Relaxed structures: Sc2PdCu2

In Sc2PdCu2, every Pd atom was replaced by Ag or Pt. Each began in the structure of Sc2PdCu2, and the atoms and the lattice relaxed within its symmetry.

Sc2PdCu2 (I4/mmm), relaxed in r2SCAN:
{"group": "I4/mmm", "cell": {"a": 3.309, "c": 14.684}, "sites": [["Cu", "4e", 0, 0, 0.2092], ["Pd", "2a", 0, 0, 0], ["Sc", "4e", 0, 0, 0.391]]}

Sc2PdCu2 (I4/mmm), relaxed in HSE06:
{"group": "I4/mmm", "cell": {"a": 3.333, "c": 14.749}, "sites": [["Cu", "4e", 0, 0, 0.2086], ["Pd", "2a", 0, 0, 0], ["Sc", "4e", 0, 0, 0.3911]]}

Sc2PdCu2 (I4/mmm), relaxed in HISS:
{"group": "I4/mmm", "cell": {"a": 3.329, "c": 14.76}, "sites": [["Cu", "4e", 0, 0, 0.2084], ["Pd", "2a", 0, 0, 0], ["Sc", "4e", 0, 0, 0.3907]]}

Sc2AgCu2 (I4/mmm), relaxed in PBEsol (doubtful: the k-mesh, or the interpolation on it, may be too coarse):
{"group": "I4/mmm", "cell": {"a": 3.278, "c": 15.343}, "sites": [["Ag", "2a", 0, 0, 0], ["Cu", "4e", 0, 0, 0.2109], ["Sc", "4e", 0, 0, 0.3845]]}

Sc2AgCu2 (I4/mmm), relaxed in HSE06:
{"group": "I4/mmm", "cell": {"a": 3.357, "c": 15.347}, "sites": [["Ag", "2a", 0, 0, 0], ["Cu", "4e", 0, 0, 0.2101], ["Sc", "4e", 0, 0, 0.3847]]}

Sc2AgCu2 (I4/mmm), relaxed in HISS:
{"group": "I4/mmm", "cell": {"a": 3.357, "c": 15.331}, "sites": [["Ag", "2a", 0, 0, 0], ["Cu", "4e", 0, 0, 0.2102], ["Sc", "4e", 0, 0, 0.3845]]}

Sc2PtCu2 (I4/mmm), relaxed in PBEsol:
{"group": "I4/mmm", "cell": {"a": 3.3, "c": 14.391}, "sites": [["Cu", "4e", 0, 0, 0.2085], ["Pt", "2a", 0, 0, 0], ["Sc", "4e", 0, 0, 0.3921]]}

Sc2PtCu2 (I4/mmm), relaxed in HSE06:
{"group": "I4/mmm", "cell": {"a": 3.338, "c": 14.592}, "sites": [["Cu", "4e", 0, 0, 0.2083], ["Pt", "2a", 0, 0, 0], ["Sc", "4e", 0, 0, 0.3926]]}

Sc2PtCu2 (I4/mmm), relaxed in HISS:
{"group": "I4/mmm", "cell": {"a": 3.332, "c": 14.591}, "sites": [["Cu", "4e", 0, 0, 0.208], ["Pt", "2a", 0, 0, 0], ["Sc", "4e", 0, 0, 0.3926]]}
